Relaxed structures: MgLa2GeO6

In MgLa2GeO6, one Mg atom in 4 was replaced by Fe, Cd or Sn. All runs used one cell of 40 atoms, in which the atoms and the lattice relaxed.

Fe substituting for Mg in MgLa2GeO6 (R-3), 1 in 4, spin-polarized, relaxed in HSE06:
{"group": "R-3", "cell": {"a": 11.081, "c": 13.26}, "sites": [["Fe", "3b", 0, 0, 0.5], ["Ge", "3a", 0, 0, 0], ["Ge", "9e", 0, 0.5, 0], ["La", "6c", 0, 0, 0.2539], ["La", "18f", 0.0046, 0.5033, 0.7521], ["Mg", "9d", 0, 0.5, 0.5], ["O", "18f", 0.005, 0.785, 0.2559], ["O", "18f", 0.0113, 0.2864, 0.2488], ["O", "18f", 0.0521, 0.1785, 0.4152], ["O", "18f", 0.053, 0.8938, 0.9191]]}

Fe substituting for Mg in MgLa2GeO6 (R-3), 1 in 4, spin-polarized, relaxed in PBEsol:
{"group": "R-3", "cell": {"a": 11.069, "c": 13.204}, "sites": [["Fe", "3b", 0, 0, 0.5], ["Ge", "3a", 0, 0, 0], ["Ge", "9e", 0, 0.5, 0], ["La", "6c", 0, 0, 0.2556], ["La", "18f", 0.0044, 0.5031, 0.752], ["Mg", "9d", 0, 0.5, 0.5], ["O", "18f", 0.0047, 0.785, 0.2552], ["O", "18f", 0.0099, 0.2859, 0.2492], ["O", "18f", 0.0519, 0.1771, 0.4166], ["O", "18f", 0.0523, 0.8923, 0.9187]]}

Fe substituting for Mg in MgLa2GeO6 (R-3), 1 in 4, spin-polarized, relaxed in r2SCAN:
{"group": "R-3", "cell": {"a": 11.094, "c": 13.287}, "sites": [["Fe", "3b", 0, 0, 0.5], ["Ge", "3a", 0, 0, 0], ["Ge", "9e", 0, 0.5, 0], ["La", "6c", 0, 0, 0.2547], ["La", "18f", 0.0045, 0.5031, 0.7518], ["Mg", "9d", 0, 0.5, 0.5], ["O", "18f", 0.0046, 0.7832, 0.2558], ["O", "18f", 0.0105, 0.2844, 0.2492], ["O", "18f", 0.0536, 0.178, 0.4157], ["O", "18f", 0.0545, 0.8949, 0.9191]]}

Fe substituting for Mg in MgLa2GeO6 (R-3), 1 in 4, spin-polarized, relaxed in r2SCAN+rVV10:
{"group": "R-3", "cell": {"a": 11.06, "c": 13.244}, "sites": [["Fe", "3b", 0, 0, 0.5], ["Ge", "3a", 0, 0, 0], ["Ge", "9e", 0, 0.5, 0], ["La", "6c", 0, 0, 0.2546], ["La", "18f", 0.0044, 0.503, 0.7517], ["Mg", "9d", 0, 0.5, 0.5], ["O", "18f", 0.0042, 0.7823, 0.2558], ["O", "18f", 0.0101, 0.2835, 0.2492], ["O", "18f", 0.0542, 0.1778, 0.4159], ["O", "18f", 0.0553, 0.8955, 0.9189]]}

Cd substituting for Mg in MgLa2GeO6 (R-3), 1 in 4, relaxed in HSE06:
{"group": "R-3", "cell": {"a": 11.143, "c": 13.398}, "sites": [["Cd", "3b", 0, 0, 0.5], ["Ge", "3a", 0, 0, 0], ["Ge", "9e", 0, 0.5, 0], ["La", "6c", 0, 0, 0.2517], ["La", "18f", 0.0095, 0.5076, 0.7528], ["Mg", "9d", 0, 0.5, 0.5], ["O", "18f", 0.001, 0.7848, 0.2597], ["O", "18f", 0.0179, 0.2913, 0.2422], ["O", "18f", 0.0444, 0.1828, 0.4098], ["O", "18f", 0.0588, 0.8993, 0.9197]]}

Cd substituting for Mg in MgLa2GeO6 (R-3), 1 in 4, relaxed in PBEsol:
{"group": "R-3", "cell": {"a": 11.134, "c": 13.353}, "sites": [["Cd", "3b", 0, 0, 0.5], ["Ge", "3a", 0, 0, 0], ["Ge", "9e", 0, 0.5, 0], ["La", "6c", 0, 0, 0.2519], ["La", "18f", 0.0098, 0.5082, 0.7527], ["Mg", "9d", 0, 0.5, 0.5], ["O", "18f", 0.0001, 0.2153, 0.74], ["O", "18f", 0.0175, 0.2912, 0.2414], ["O", "18f", 0.043, 0.1825, 0.4105], ["O", "18f", 0.0592, 0.8991, 0.9192]]}

Cd substituting for Mg in MgLa2GeO6 (R-3), 1 in 4, relaxed in r2SCAN:
{"group": "R-3", "cell": {"a": 11.157, "c": 13.43}, "sites": [["Cd", "3b", 0, 0, 0.5], ["Ge", "3a", 0, 0, 0], ["Ge", "9e", 0, 0.5, 0], ["La", "6c", 0, 0, 0.2515], ["La", "18f", 0.0091, 0.5074, 0.7522], ["Mg", "9d", 0, 0.5, 0.5], ["O", "18f", 0.0003, 0.7832, 0.26], ["O", "18f", 0.017, 0.2895, 0.2425], ["O", "18f", 0.0457, 0.1828, 0.4101], ["O", "18f", 0.0603, 0.9006, 0.9196]]}

Cd substituting for Mg in MgLa2GeO6 (R-3), 1 in 4, relaxed in r2SCAN+rVV10:
{"group": "R-3", "cell": {"a": 11.124, "c": 13.385}, "sites": [["Cd", "3b", 0, 0, 0.5], ["Ge", "3a", 0, 0, 0], ["Ge", "9e", 0, 0.5, 0], ["La", "6c", 0, 0, 0.2516], ["La", "18f", 0.0092, 0.5074, 0.7521], ["Mg", "9d", 0, 0.5, 0.5], ["O", "18f", 0, 0.2177, 0.7401], ["O", "18f", 0.0166, 0.2886, 0.2424], ["O", "18f", 0.0461, 0.1825, 0.4103], ["O", "18f", 0.0613, 0.9014, 0.9194]]}

Sn substituting for Mg in MgLa2GeO6 (R-3), 1 in 4, relaxed in HSE06:
{"group": "R-3", "cell": {"a": 11.264, "c": 13.385}, "sites": [["Ge", "3a", 0, 0, 0], ["Ge", "9e", 0, 0.5, 0], ["La", "6c", 0, 0, 0.2477], ["La", "18f", 0.0119, 0.5113, 0.7536], ["Mg", "9d", 0, 0.5, 0.5], ["O", "18f", 0.0022, 0.2111, 0.7361], ["O", "18f", 0.0177, 0.2908, 0.2409], ["O", "18f", 0.0456, 0.195, 0.415], ["O", "18f", 0.0591, 0.9008, 0.9194], ["Sn", "3b", 0, 0, 0.5]]}

Sn substituting for Mg in MgLa2GeO6 (R-3), 1 in 4, relaxed in PBEsol:
{"group": "R-3", "cell": {"a": 11.251, "c": 13.335}, "sites": [["Ge", "3a", 0, 0, 0], ["Ge", "9e", 0, 0.5, 0], ["La", "6c", 0, 0, 0.2483], ["La", "18f", 0.0124, 0.5118, 0.7534], ["Mg", "9d", 0, 0.5, 0.5], ["O", "18f", 0.0035, 0.2115, 0.7359], ["O", "18f", 0.0171, 0.2905, 0.2404], ["O", "18f", 0.0445, 0.1944, 0.4161], ["O", "18f", 0.0594, 0.9005, 0.9188], ["Sn", "3b", 0, 0, 0.5]]}

Sn substituting for Mg in MgLa2GeO6 (R-3), 1 in 4, relaxed in r2SCAN:
{"group": "R-3", "cell": {"a": 11.275, "c": 13.416}, "sites": [["Ge", "3a", 0, 0, 0], ["Ge", "9e", 0, 0.5, 0], ["La", "6c", 0, 0, 0.2489], ["La", "18f", 0.0122, 0.5113, 0.753], ["Mg", "9d", 0, 0.5, 0.5], ["O", "18f", 0.0028, 0.2129, 0.7361], ["O", "18f", 0.0171, 0.2893, 0.241], ["O", "18f", 0.0462, 0.194, 0.4148], ["O", "18f", 0.0611, 0.9023, 0.9193], ["Sn", "3b", 0, 0, 0.5]]}

Sn substituting for Mg in MgLa2GeO6 (R-3), 1 in 4, relaxed in r2SCAN+rVV10:
{"group": "R-3", "cell": {"a": 11.245, "c": 13.364}, "sites": [["Ge", "3a", 0, 0, 0], ["Ge", "9e", 0, 0.5, 0], ["La", "6c", 0, 0, 0.2491], ["La", "18f", 0.0123, 0.5113, 0.7528], ["Mg", "9d", 0, 0.5, 0.5], ["O", "18f", 0.0033, 0.2137, 0.7361], ["O", "18f", 0.0166, 0.2884, 0.2411], ["O", "18f", 0.0466, 0.194, 0.4152], ["O", "18f", 0.0619, 0.903, 0.9192], ["Sn", "3b", 0, 0, 0.5]]}
